Relaxed structures: ZrTiSe2Te2

Sheets with different numbers of layers were taken from layered ZrTiSe2Te2, stacked as in the bulk. Each sheet stands free in vacuum, and its atoms and in-plane lattice relaxed.

ZrTiSe2Te2 (Pm), relaxed in r2SCAN+D3(BJ):
{"group": "Pm", "cell": {"a": 9.208, "b": 3.748, "c": 9.217, "beta": 90.59}, "sites": [["Se", "1a", 0.7863, 0, 0.4612], ["Se", "1b", 0.0363, 0.5, 0.1926], ["Se", "1b", 0.4675, 0.5, 0.3053], ["Se", "1b", 0.9595, 0.5, 0.8101], ["Te", "1a", 0.2024, 0, 0.5159], ["Te", "1a", 0.2978, 0, 0.9797], ["Te", "1a", 0.6985, 0, 0.0272], ["Te", "1b", 0.5525, 0.5, 0.7083], ["Ti", "1a", 0.5062, 0, 0.489], ["Ti", "1a", 0.9963, 0, 0.0012], ["Zr", "1b", 0.2399, 0.5, 0.7498], ["Zr", "1b", 0.7568, 0.5, 0.2597]]}

ZrTiSe2Te2 (Pm), relaxed in rVV10:
{"group": "Pm", "cell": {"a": 9.26, "b": 3.785, "c": 9.284, "beta": 91.15}, "sites": [["Se", "1a", 0.7897, 0, 0.464], ["Se", "1b", 0.0387, 0.5, 0.1951], ["Se", "1b", 0.4654, 0.5, 0.3026], ["Se", "1b", 0.9568, 0.5, 0.8077], ["Te", "1a", 0.1997, 0, 0.5136], ["Te", "1a", 0.3002, 0, 0.9815], ["Te", "1a", 0.6966, 0, 0.0259], ["Te", "1b", 0.5539, 0.5, 0.7096], ["Ti", "1a", 0.5065, 0, 0.4882], ["Ti", "1a", 0.9963, 0, 0.0013], ["Zr", "1b", 0.2388, 0.5, 0.7496], ["Zr", "1b", 0.7575, 0.5, 0.2608]]}

A sheet of ZrTiSe2Te2 (Pm), 1 layer, relaxed in r2SCAN+D3(BJ):
12
Lattice="3.7607 0 0 0 13.0782 0 0 0 16.689" pbc="T T F"
Te 0 10.958 6.492
Te 0 4.468 6.571
Se 1.88 0.992 6.903
Se 1.88 7.557 6.893
Zr 1.88 3.215 8.349
Ti 0 6.647 8.357
Zr 1.88 9.798 8.381
Ti 0 13.051 8.351
Se 1.88 12.025 9.819
Se 0 8.704 9.899
Te 1.88 5.528 10.114
Te 0 2.066 10.203

A sheet of ZrTiSe2Te2 (Pm), 1 layer, relaxed in rVV10:
12
Lattice="3.7854 0 0 0 13.1844 0 0 0 16.689" pbc="T T F"
Te 0 4.509 6.533
Te 0 11.038 6.468
Se 1.893 1 6.862
Se 1.893 7.627 6.866
Zr 1.893 3.234 8.336
Ti 0 13.152 8.342
Ti 0 6.703 8.355
Zr 1.893 9.879 8.402
Se 0 8.771 9.945
Se 1.893 12.132 9.851
Te 1.893 5.563 10.139
Te 0 2.09 10.23

A sheet of ZrTiSe2Te2 (Pm), 2 layers, relaxed in r2SCAN+D3(BJ):
24
Lattice="3.7567 0 0 0 13.0714 0 0 0 23.1786" pbc="T T F"
Te 0 4.464 6.54
Te 0 10.935 6.504
Se 1.878 0.972 6.885
Se 1.878 7.57 6.87
Zr 1.878 3.2 8.323
Ti 0 6.642 8.325
Ti 0 13.03 8.34
Zr 1.878 9.782 8.402
Se 1.878 12.019 9.824
Se 0 8.681 9.916
Te 1.878 5.527 10.057
Te 0 2.057 10.172
Te 0 11.015 13.035
Te 0 4.381 13.077
Se 1.878 1.037 13.404
Se 1.878 7.508 13.37
Ti 0 0.089 14.845
Ti 0 6.504 14.847
Zr 1.878 9.737 14.79
Zr 1.878 3.244 14.962
Se 1.878 5.509 16.339
Se 0 2.117 16.453
Te 1.878 12.028 16.59
Te 0 8.621 16.669

A sheet of ZrTiSe2Te2 (Pm), 2 layers, relaxed in rVV10:
24
Lattice="3.7896 0 0 0 13.1889 0 0 0 23.1786" pbc="T T F"
Te 0 4.503 6.495
Te 0 11.026 6.462
Se 1.895 0.98 6.836
Se 1.895 7.641 6.826
Zr 1.895 3.221 8.305
Ti 0 6.703 8.31
Ti 0 13.14 8.321
Zr 1.895 9.867 8.4
Se 1.895 12.126 9.843
Se 0 8.76 9.945
Te 1.895 5.574 10.069
Te 0 2.075 10.19
Te 0 11.113 13.004
Te 0 4.414 13.073
Se 1.895 7.577 13.341
Se 1.895 1.054 13.39
Zr 1.895 9.825 14.787
Ti 0 0.093 14.853
Ti 0 6.569 14.856
Zr 1.895 3.28 15
Se 1.895 5.57 16.387
Se 0 2.129 16.509
Te 1.895 12.127 16.628
Te 0 8.709 16.708
